Relaxed structures: MgHf2Pt4Zn

In MgHf2Pt4Zn, every Hf atom was replaced by Ti, Zr, Nb or Ta. Each began in the structure of MgHf2Pt4Zn, and the atoms and the lattice relaxed within its symmetry.

MgHf2Pt4Zn (R-3m), relaxed in optB88-vdW (VASP):
{"group": "R-3m", "cell": {"a": 4.578, "c": 22.389}, "sites": [["Hf", "6c", 0, 0, 0.2482], ["Mg", "3a", 0, 0, 0], ["Pt", "6c", 0, 0, 0.1236], ["Pt", "6c", 0, 0, 0.3743], ["Zn", "3b", 0, 0, 0.5]]}

MgTi2Pt4Zn (R-3m), unstable to distortion according to a learned potential, relaxed in PBEsol (our DFT code):
{"group": "R-3m", "cell": {"a": 4.398, "c": 21.57}, "sites": [["Mg", "3a", 0, 0, 0], ["Pt", "6c", 0, 0, 0.1251], ["Pt", "6c", 0, 0, 0.376], ["Ti", "6c", 0, 0, 0.2486], ["Zn", "3b", 0, 0, 0.5]]}

MgTi2Pt4Zn (R-3m), unstable to distortion according to a learned potential, relaxed in r2SCAN+SOC (our DFT code):
{"group": "R-3m", "cell": {"a": 4.417, "c": 21.658}, "sites": [["Mg", "3a", 0, 0, 0], ["Pt", "6c", 0, 0, 0.125], ["Pt", "6c", 0, 0, 0.3759], ["Ti", "6c", 0, 0, 0.2487], ["Zn", "3b", 0, 0, 0.5]]}

MgZr2Pt4Zn (R-3m), unstable to distortion according to a learned potential, relaxed in PBEsol (our DFT code):
{"group": "R-3m", "cell": {"a": 4.55, "c": 22.252}, "sites": [["Mg", "3a", 0, 0, 0], ["Pt", "6c", 0, 0, 0.1243], ["Pt", "6c", 0, 0, 0.3752], ["Zn", "3b", 0, 0, 0.5], ["Zr", "6c", 0, 0, 0.2482]]}

MgZr2Pt4Zn (R-3m), unstable to distortion according to a learned potential, relaxed in r2SCAN+SOC (our DFT code):
{"group": "R-3m", "cell": {"a": 4.574, "c": 22.368}, "sites": [["Mg", "3a", 0, 0, 0], ["Pt", "6c", 0, 0, 0.124], ["Pt", "6c", 0, 0, 0.375], ["Zn", "3b", 0, 0, 0.5], ["Zr", "6c", 0, 0, 0.2482]]}

MgNb2Pt4Zn (R-3m), unstable to distortion according to a learned potential, relaxed in PBEsol (our DFT code):
{"group": "R-3m", "cell": {"a": 4.492, "c": 21.733}, "sites": [["Mg", "3a", 0, 0, 0], ["Nb", "6c", 0, 0, 0.246], ["Pt", "6c", 0, 0, 0.1195], ["Pt", "6c", 0, 0, 0.3768], ["Zn", "3b", 0, 0, 0.5]]}

MgNb2Pt4Zn (R-3m), unstable to distortion according to a learned potential, relaxed in r2SCAN+SOC (our DFT code):
{"group": "R-3m", "cell": {"a": 4.513, "c": 21.858}, "sites": [["Mg", "3a", 0, 0, 0], ["Nb", "6c", 0, 0, 0.2463], ["Pt", "6c", 0, 0, 0.1188], ["Pt", "6c", 0, 0, 0.3772], ["Zn", "3b", 0, 0, 0.5]]}

MgTa2Pt4Zn (R-3m), unstable to distortion according to a learned potential, relaxed in PBEsol (our DFT code):
{"group": "R-3m", "cell": {"a": 4.481, "c": 21.781}, "sites": [["Mg", "3a", 0, 0, 0], ["Pt", "6c", 0, 0, 0.1212], ["Pt", "6c", 0, 0, 0.3757], ["Ta", "6c", 0, 0, 0.2471], ["Zn", "3b", 0, 0, 0.5]]}

MgTa2Pt4Zn (R-3m), unstable to distortion according to a learned potential, relaxed in optB88-vdW (VASP):
{"group": "R-3m", "cell": {"a": 4.531, "c": 22.055}, "sites": [["Mg", "3a", 0, 0, 0], ["Pt", "6c", 0, 0, 0.1204], ["Pt", "6c", 0, 0, 0.3734], ["Ta", "6c", 0, 0, 0.2467], ["Zn", "3b", 0, 0, 0.5]]}

MgTa2Pt4Zn (R-3m), unstable to distortion according to a learned potential, relaxed in r2SCAN+SOC (our DFT code):
{"group": "R-3m", "cell": {"a": 4.5, "c": 21.851}, "sites": [["Mg", "3a", 0, 0, 0], ["Pt", "6c", 0, 0, 0.1201], ["Pt", "6c", 0, 0, 0.376], ["Ta", "6c", 0, 0, 0.247], ["Zn", "3b", 0, 0, 0.5]]}

MgTa2Pt4Zn (R-3m), held on the lattice of MgHf2Pt4Zn, relaxed in r2SCAN (our DFT code):
{"group": "R-3m", "cell": {"a": 4.552, "c": 22.259}, "sites": [["Mg", "3a", 0, 0, 0], ["Pt", "6c", 0, 0, 0.1211], ["Pt", "6c", 0, 0, 0.3841], ["Ta", "6c", 0, 0, 0.2485], ["Zn", "3b", 0, 0, 0.5]]}

MgTa2Pt4Zn (R-3m), held on the lattice of MgHf2Pt4Zn, relaxed in PBEsol (our DFT code):
{"group": "R-3m", "cell": {"a": 4.529, "c": 22.153}, "sites": [["Mg", "3a", 0, 0, 0], ["Pt", "6c", 0, 0, 0.1217], ["Pt", "6c", 0, 0, 0.3833], ["Ta", "6c", 0, 0, 0.2486], ["Zn", "3b", 0, 0, 0.5]]}

MgTa2Pt4Zn (R-3m), held on the lattice of MgHf2Pt4Zn, relaxed in r2SCAN+SOC (our DFT code):
{"group": "R-3m", "cell": {"a": 4.545, "c": 22.25}, "sites": [["Mg", "3a", 0, 0, 0], ["Pt", "6c", 0, 0, 0.1222], ["Pt", "6c", 0, 0, 0.3846], ["Ta", "6c", 0, 0, 0.2492], ["Zn", "3b", 0, 0, 0.5]]}
